FeCu4Ni4 (I4/mmm)

This crystal was built from FeCo4Ni4 (I4/mmm) by replacing Co by Cu.

PBEsol: plane-wave DFT (VASP), gave the structure
PET-OMat-S: machine-learned potential, relaxed for itself
r2SCAN: meta-GGA DFT (VASP), at the PBEsol geometry

Computing times, on virtual CPUs of a shared Intel Xeon server
Method | k-points | One run
PBEsol (VASP) | 9×9×9 | not given
r2SCAN (VASP) | 9×9×9 | not given
PET-OMat-S | n/a | under 1 s on 1 CPU
PBEsol+DMFT (w2dynamics) | 10×10×10 | 9.5 min on 16 CPUs
One run is the wall time to compute the 9-atom cell from scratch, at fixed geometry with those k-points, plus any analysis of its bands, orbitals and charges, which differs between methods. DMFT's k-points and times are for primitive cells, which can have fewer atoms, and one run covers its bands and all the iterations of its loop.

Bulk FeCu4Ni4 was computed with parallel spins. At its relaxed geometry under PBEsol, one antiparallel start ends within 15 meV per magnetic atom, so the true order is left open.

Property | Method and value
Formation energy (eV/atom) | PBEsol gives 0.040, PET-OMat-S gives 0.041
Spin moment per atom (μB) | PBEsol gives 0.50, r2SCAN gives 0.58
Volume per atom (Å³) | PBEsol gives 10.89, PET-OMat-S gives 11.30
Bulk modulus (GPa) | PET-OMat-S gives 173

It has no band gap in PBEsol, and the states at the Fermi level are mainly Ni d. Dynamical mean-field theory (PBEsol+DMFT in w2dynamics; U = 6.6 eV and J = 0.82 eV on Fe d; U = 8.5 eV and J = 0.93 eV on Ni d) describes the paramagnet at 600 K. Such results depend on U and J. The paramagnet is a bad metal, in which d electrons of Fe scatter too strongly to form quasiparticles, so it has no mass enhancement. It has unscreened d moments of up to 2.5 μB.

At 0 K, PET-OMat-S finds no imaginary vibration in a supercell of 72 atoms. In PBEsol it is unstable against its elements.

The crystal is tetragonal (I4/mmm). Its primitive cell in JSON:
{"lattice_angstrom": [[-3.6988, 3.6988, 1.7912], [3.6988, -3.6988, 1.7912], [3.6988, 3.6988, -1.7912]], "species": ["Fe", "Cu", "Cu", "Cu", "Cu", "Ni", "Ni", "Ni", "Ni"], "fractional": [[0.0, 0.0, 0.0], [0.3324, 0.3324, 0.6649], [0.6676, 0.6676, 0.3351], [0.3324, 0.6676, 0.0], [0.6676, 0.3324, 0.0], [0.0, 0.3338, 0.3338], [0.0, 0.6662, 0.6662], [0.3338, 0.0, 0.3338], [0.6662, 0.0, 0.6662]]}